Computed properties of TaVFe2 (P4/mmm)

TaVFe2 was derived from TaVRu2 (P4/mmm; itself made from VRu by substitution) by replacing Ru by Fe.

Method
VASP relaxed the cell in PBEsol, with PBE PAW potentials (V_sv, Fe, Ta_pv), a 500 eV cutoff, Gaussian smearing of 0.1 eV. A copy was also relaxed with the machine-learned potential PET-OMat-S.

Computing times, on virtual CPUs of a shared server
Method | k-points | One run
PBEsol (VASP) | 13×13×6 | 4.1 min on 1 CPU
PET-OMat-S | n/a | under 1 s on 1 CPU
One run is the wall time to compute the 4-atom cell from scratch, at fixed geometry with those k-points, plus any analysis of its bands, orbitals and charges, which differs between methods.

The density of states is a broadened average over interpolated bands, and can be 20% or more from the value at the Fermi level itself. The Fermi velocity is from interpolated bands, which at times puts it 10 to 20% too low. The spins were started parallel, and another order may lie lower.

Structure
The crystal is tetragonal (P4/mmm). Its primitive cell in extended XYZ format, in Å:
4
Lattice="2.8002 0 0 0 2.8002 0 0 0 6.363" pbc="T T T"
V 1.4 1.4 3.182
Fe 0 0 4.539
Fe 0 0 1.824
Ta 1.4 1.4 0

Properties
Property | PBEsol | PET-OMat-S
Formation energy (eV/atom) | −0.182 | −0.140
Spin moment per atom (μB) | 0.10 | n/a
Volume per atom (Å³) | 12.47 | 12.92
Bulk modulus (GPa) | n/a | 211
Density of states at E_F (states/eV per atom) | 0.98 | n/a
Mean Fermi velocity (10⁵ m/s) | 2.7 | n/a

It has no band gap in PBEsol, and the states at the Fermi level are mainly Fe d.

Stability
At 0 K, PET-OMat-S finds no imaginary vibration in a supercell of 16 atoms.